Relaxed structures: TiNbSe4

In TiNbSe4, a fraction x of the Nb atoms was replaced by Ta. Every composition used one cell of 12 atoms with 2 of these sites, and the atoms and the lattice relaxed.

TiNbSe4 (C2/m), relaxed in PBEsol (GPAW):
{"group": "C2/m", "cell": {"a": 15.094, "b": 5.071, "c": 7.799, "beta": 109.16}, "sites": [["Nb", "4i", 0.1077, 0, 0.663], ["Se", "4i", 0.0525, 0, 0.3062], ["Se", "4i", 0.1052, 0.5, 0.6485], ["Se", "4i", 0.1833, 0, 0.9987], ["Se", "4i", 0.2149, 0.5, 0.3239], ["Ti", "4i", 0.2206, 0, 0.3274]]}
